Relaxed structures: SiO2

Films of SiO2 with (110) faces were cut to different thicknesses. Each has the bulk's composition, and bare surfaces. The in-plane lattice was held at the bulk's, and all atoms relaxed.

The (110) surface of SiO2 (C2221), 8.7 Å film, relaxed in PBEsol (VASP):
24
Lattice="8.3147 0 0 0 5.0933 0 0 0 20.7642" pbc="T T F"
O 4.527 4.473 7.713
O 8.002 4.598 7.665
O 2.088 3.499 8.065
O 0.082 1.912 8.414
Si 0.531 3.441 8.429
O 3.979 1.783 8.456
Si 3.633 3.343 8.462
Si 7.803 0.524 9.03
Si 4.672 0.429 9.064
O 6.235 0.642 9.256
O 3.955 4.148 9.933
O 0.224 4.253 9.895
O 8.112 1.134 10.831
O 4.381 1.028 10.869
O 2.077 4.64 11.508
Si 3.646 4.758 11.735
Si 0.514 4.853 11.7
Si 4.688 1.841 12.335
Si 7.791 1.939 12.303
O 8.137 3.499 12.309
O 4.24 3.369 12.351
O 6.246 1.783 12.699
O 3.845 0.684 13.099
O 0.37 0.808 13.051
